Pd2Si5GeP4 (P1)

Pd2Si5GeP4 was modelled from PdSi3P2 (P1) by replacing 16.7% of the Si by Ge in an ordered pattern.

The DFT code relaxed the cell in r2SCAN, with the DFT code's soft PAW datasets, plane waves to 500 eV, Gaussian smearing of 0.1 eV. A copy was also relaxed with the hybrid HSE06 and PBEsol.

Computing times, on virtual CPUs of a shared AMD EPYC server
Method | k-points | One run
r2SCAN | 7×6×4 | 3.1 min on 1 CPU
PBEsol | 7×6×4 | 2.2 min on 1 CPU
HSE06 | 7×6×4 | 98 s on 6 CPUs
HISS | 7×6×4 | 95 s on 6 CPUs
One run is the wall time to compute the 12-atom cell from scratch, at fixed geometry with those k-points, plus any analysis of its bands, orbitals and charges, which differs between methods.

The formation energy's elemental references include orthorhombic P.

The crystal is triclinic (P1). Its primitive cell in extended XYZ format, in Å:
12
Lattice="4.8867 -0.0061 0.0014 -1.739 5.2967 -0.0002 -0.4667 -0.413 8.095" pbc="T T T"
Ge -0.673 3.534 6.796
Si 1.399 0.05 2.016
Si 1.6 1.319 5.46
Si 2.348 3.211 0.922
Si 3.426 1.212 1.61
Si 2.192 4.474 4.15
P 0.576 1.725 7.474
P 0.814 3.442 2.646
P 1.122 4.887 6.129
P 3.331 2.653 4.851
Pd 4.867 0.013 0.048
Pd 0.012 1.278 3.573

Property | r2SCAN | HSE06 | PBEsol
Band gap (eV) | 0.12 | 0.35 | 0.00
Formation energy (eV/atom) | −0.259 | −0.301 | −0.300
Volume per atom (Å³) | 17.45 | 17.23 | 17.14
Harmonic-mean electron mass (m_e) | n/a | 0.200 | n/a
Harmonic-mean hole mass (m_e) | n/a | 0.30 | n/a

r2SCAN+D3(BJ)-ATM in a DFT program has no result, as its electronic state failed the program's own checks.

At 0 K, the machine-learned potential PET-MAD-S 1.6 finds no imaginary vibration in a supercell of 48 atoms. Its r2SCAN energy of mixing from PdSi3P2 and PdGe3P2 in the P1 structure is +12 meV/atom.